Relaxed structures: MgCu3Zn9

One point defect at a time was put into MgCu3Zn9: Cu vacancy (next to 10 Zn); Cu vacancy (next to 2 Cu and 8 Zn); Mg-on-Cu antisite (next to 2 Cu and 8 Zn). The perfect cell has 26 atoms. Its lattice was held, and the atoms relaxed.

MgCu3Zn9 (P-1), relaxed in r2SCAN:
{"group": "P-1", "cell": {"a": 4.986, "b": 6.477, "c": 6.584, "alpha": 82.06, "beta": 67.75, "gamma": 68.6}, "sites": [["Cu", "1b", 0, 0, 0.5], ["Cu", "1c", 0, 0.5, 0], ["Cu", "1f", 0.5, 0, 0.5], ["Mg", "1a", 0, 0, 0], ["Zn", "1e", 0.5, 0.5, 0], ["Zn", "2i", 0.0141, 0.3439, 0.6499], ["Zn", "2i", 0.2787, 0.2165, 0.2204], ["Zn", "2i", 0.3343, 0.656, 0.6496], ["Zn", "2i", 0.4998, 0.2162, 0.7799]]}

MgCu3Zn9 (P-1), relaxed in PBEsol:
{"group": "P-1", "cell": {"a": 4.973, "b": 6.448, "c": 6.561, "alpha": 82.03, "beta": 67.73, "gamma": 68.54}, "sites": [["Cu", "1b", 0, 0, 0.5], ["Cu", "1c", 0, 0.5, 0], ["Cu", "1f", 0.5, 0, 0.5], ["Mg", "1a", 0, 0, 0], ["Zn", "1e", 0.5, 0.5, 0], ["Zn", "2i", 0.0152, 0.3438, 0.65], ["Zn", "2i", 0.2799, 0.2161, 0.2199], ["Zn", "2i", 0.3362, 0.6563, 0.6502], ["Zn", "2i", 0.4989, 0.2164, 0.7798]]}

A neutral Cu vacancy (next to 10 Zn) in MgCu3Zn9 (P-1), 26-atom cell, relaxed in r2SCAN:
25
Lattice="-2.6601 0 -6.0141 -2.4928 6.0937 0.0154 7.311 0 -6.0756" pbc="T T T"
Zn 4.625 2.122 -10.005
Zn 2.185 3.935 -10.006
Zn 5.876 0 -9.124
Zn 1.101 0 -9.011
Zn 2.298 2.159 -8.113
Zn -0.141 3.972 -8.114
Zn 4.698 1.314 -7.405
Zn 2.231 4.817 -7.35
Zn -0.192 1.313 -7.315
Zn -2.702 4.742 -7.335
Cu 3.572 3.047 -6.053
Cu -1.414 3.047 -6.022
Cu 1.06 3.104 -6.022
Mg -0.163 6.091 -6.003
Zn 4.913 1.277 -4.755
Zn -0.125 1.352 -4.709
Zn -2.636 4.781 -4.728
Zn 2.445 4.78 -4.7
Zn 2.352 2.139 -3.968
Zn -0.183 3.979 -3.939
Cu 1.163 0 -3.022
Zn 0.016 2.115 -2.09
Zn -2.519 3.955 -2.062
Mg -0.005 0.002 -0.027
Cu -1.227 2.99 -0.008

A neutral Cu vacancy (next to 10 Zn) in MgCu3Zn9 (P-1), 26-atom cell, relaxed in PBEsol:
25
Lattice="-2.6522 0 -5.9842 -2.4866 6.0716 0.0158 7.2942 0 -6.0475" pbc="T T T"
Zn 4.617 2.115 -9.954
Zn 2.176 3.928 -9.956
Zn 5.86 0 -9.086
Zn 1.103 0 -8.962
Zn 2.3 2.144 -8.076
Zn -0.141 3.956 -8.077
Zn 4.688 1.306 -7.368
Zn -0.193 1.309 -7.282
Zn -2.696 4.726 -7.297
Zn 2.224 4.797 -7.32
Cu -1.409 3.036 -5.992
Cu 3.564 3.036 -6.024
Cu 1.061 3.09 -5.994
Mg -0.159 6.067 -5.977
Zn -0.122 1.345 -4.687
Zn 4.905 1.274 -4.728
Zn -2.625 4.762 -4.702
Zn 2.441 4.765 -4.679
Zn 2.346 2.125 -3.952
Zn -0.174 3.967 -3.921
Cu 1.16 0 -3.008
Zn 0.009 2.105 -2.079
Zn -2.512 3.946 -2.048
Mg -0.007 0.005 -0.023
Cu -1.226 2.982 -0.006

A neutral Cu vacancy (next to 2 Cu and 8 Zn) in MgCu3Zn9 (P-1), 26-atom cell, relaxed in r2SCAN:
25
Lattice="-2.6601 0 -6.0141 -2.4928 6.0937 0.0154 7.311 0 -6.0756" pbc="T T T"
Zn 2.147 3.949 -10.013
Cu 3.488 0 -9.067
Zn 1 0.021 -9.002
Zn 2.336 2.145 -8.106
Zn -0.211 3.966 -8.045
Zn 2.258 4.728 -7.373
Zn 4.792 1.307 -7.326
Zn -0.317 1.421 -7.301
Zn -2.653 4.743 -7.26
Cu 3.572 3.047 -6.053
Mg 4.83 6.032 -6.081
Mg 2.314 0.061 -6.024
Cu 1.051 3.036 -6.035
Cu -3.878 3.058 -6.008
Zn -0.175 1.351 -4.784
Zn 2.352 4.787 -4.779
Zn 4.885 1.366 -4.732
Zn -2.51 4.672 -4.742
Zn -2.616 2.127 -3.998
Zn -0.127 3.954 -3.969
Zn 2.258 2.173 -3.938
Cu 1.163 0 -3.022
Zn -3.827 6.073 -3.041
Zn -0.04 2.14 -2.061
Zn -2.426 3.921 -2.092

A neutral Cu vacancy (next to 2 Cu and 8 Zn) in MgCu3Zn9 (P-1), 26-atom cell, relaxed in PBEsol:
25
Lattice="-2.6522 0 -5.9842 -2.4866 6.0716 0.0158 7.2942 0 -6.0475" pbc="T T T"
Zn 2.149 3.937 -9.965
Zn 0.998 0.02 -8.958
Cu 3.481 0 -9.024
Zn 2.328 2.135 -8.067
Zn -0.212 3.952 -8.001
Zn 4.779 1.302 -7.295
Zn -0.316 1.416 -7.264
Zn 2.255 4.714 -7.336
Zn -2.645 4.722 -7.228
Mg 4.822 6.013 -6.052
Mg 2.307 0.059 -5.996
Cu -3.87 3.046 -5.98
Cu 1.052 3.026 -6.004
Cu 3.564 3.036 -6.024
Zn -0.173 1.349 -4.756
Zn 2.349 4.769 -4.753
Zn 4.874 1.358 -4.712
Zn -2.502 4.655 -4.72
Zn -2.606 2.119 -3.984
Zn -0.13 3.939 -3.954
Zn 2.266 2.161 -3.921
Cu 1.16 0 -3.008
Zn -3.816 6.052 -3.026
Zn -2.432 3.91 -2.079
Zn -0.035 2.132 -2.046

A neutral Mg-on-Cu antisite (next to 2 Cu and 8 Zn) in MgCu3Zn9 (P-1), 26-atom cell, relaxed in r2SCAN:
26
Lattice="-2.6601 0 -6.0141 -2.4928 6.0937 0.0154 7.311 0 -6.0756" pbc="T T T"
Mg 4.634 0.006 -12.069
Zn 2.148 3.961 -9.989
Zn 4.536 2.149 -9.929
Cu 3.488 0 -9.067
Zn 5.949 0.037 -9.095
Zn -1.465 6.056 -9.024
Zn -0.052 3.944 -8.19
Zn 2.336 2.132 -8.13
Zn -0.154 1.325 -7.392
Zn 4.765 1.339 -7.342
Zn -2.792 4.812 -7.306
Zn 2.287 4.758 -7.345
Cu 3.572 3.047 -6.053
Cu 6.032 3.076 -6.062
Mg -0.151 6.087 -6.05
Mg -1.414 3.047 -6.022
Cu 1.112 3.018 -6.043
Zn 4.857 1.336 -4.76
Zn 2.378 4.755 -4.763
Zn -0.035 1.281 -4.737
Zn -2.674 4.769 -4.651
Zn 2.338 2.112 -3.975
Zn -0.064 3.986 -3.89
Cu 1.163 0 -3.022
Zn -0.104 2.108 -2.139
Zn -2.505 3.982 -2.054

A neutral Mg-on-Cu antisite (next to 2 Cu and 8 Zn) in MgCu3Zn9 (P-1), 26-atom cell, relaxed in PBEsol:
26
Lattice="-2.6522 0 -5.9842 -2.4866 6.0716 0.0158 7.2942 0 -6.0475" pbc="T T T"
Mg 4.622 0.002 -12.011
Zn 4.531 2.14 -9.881
Zn 2.143 3.949 -9.942
Zn 5.936 0.039 -9.054
Cu 3.481 0 -9.024
Zn -1.459 6.033 -8.977
Zn -0.055 3.932 -8.15
Zn 2.333 2.123 -8.09
Zn -0.152 1.325 -7.36
Zn 4.756 1.329 -7.303
Zn 2.284 4.74 -7.313
Zn -2.786 4.804 -7.26
Mg -1.409 3.036 -5.992
Cu 1.11 3.008 -6.014
Cu 3.564 3.036 -6.024
Cu 6.018 3.064 -6.033
Mg -0.145 6.07 -6.021
Zn -0.032 1.268 -4.724
Zn 4.845 1.332 -4.735
Zn 2.373 4.743 -4.745
Zn -2.666 4.746 -4.624
Zn 2.333 2.101 -3.959
Zn -0.057 3.972 -3.871
Cu 1.16 0 -3.008
Zn -0.109 2.1 -2.129
Zn -2.498 3.97 -2.041
